Tetragonal Y2PdGe2 from first principles

The starting structure is a calculated one from the Alexandria database (agm002980795).

Our DFT code relaxed the cell in r2SCAN, with our DFT code's soft PAW datasets, plane waves to 500 eV, Gaussian smearing of 0.1 eV. That geometry also served for the hybrid HSE06 (our DFT code). A copy was also relaxed with PBEsol (our DFT code) and the machine-learned potential PET-MAD-S 1.6.

Computing times, on virtual CPUs of a shared AMD EPYC server
Method | k-points | One run
r2SCAN (our DFT code) | 5×5×7 | 51 s on 1 CPU
r2SCAN (VASP) | 5×5×7 | not given
PBEsol (our DFT code) | 5×5×7 | 31 s on 1 CPU
MS-B86bl (VASP) | 5×5×7 | not given
r2SCAN+SOC (our DFT code) | 5×5×7 | 55 s on 2 CPUs
HSE06 (our DFT code) | 5×5×7 | 59 s on 6 CPUs
PET-MAD-S 1.6 | n/a | under 1 s on 1 CPU
One run is the wall time to compute the 10-atom cell from scratch, at fixed geometry with those k-points, plus any analysis of its bands, orbitals and charges, which differs between methods.

HSE06 tends to make a metal's bands too wide and its moments too large, so a GGA is often nearer to measurement. The density of states is a broadened average over interpolated bands, and can be 20% or more from the value at the Fermi level itself.

data_Y2PdGe2
_symmetry_space_group_name_H-M 'P4/mbm'
_symmetry_Int_Tables_number 127
_cell_length_a 6.873
_cell_length_b 6.873
_cell_length_c 4.367
_cell_angle_alpha 90
_cell_angle_beta 90
_cell_angle_gamma 90
loop_
_atom_site_label
_atom_site_fract_x
_atom_site_fract_y
_atom_site_fract_z
Ge1 0.1349 0.3651 0.5
Y1 0.327 0.173 0
Pd1 0 0 0.5

Property | Method and value
Formation energy (eV/atom) | r2SCAN gives −0.967, PBEsol gives −0.963, PET-MAD-S 1.6 gives −0.993
Volume per atom (Å³) | r2SCAN gives 20.63, PBEsol gives 19.96, PET-MAD-S 1.6 gives 20.62
Bulk modulus (GPa) | PBEsol gives 101
Density of states at E_F (states/eV per atom) | r2SCAN gives 0.58, HSE06 gives 0.46, PBEsol gives 0.60
Shear modulus (GPa) | PBEsol gives 48
Debye temperature from elasticity (K) | PBEsol gives 318
Highest phonon at Γ (cm⁻¹) | PBEsol gives 238, PET-MAD-S 1.6 gives 236

It has no band gap in r2SCAN. It has none in HSE06 either.

At 0 K, PBEsol finds no imaginary vibration at the zone centre, though PET-MAD-S 1.6 finds it unstable, with imaginary vibration at the zone centre (down to 49i cm⁻¹).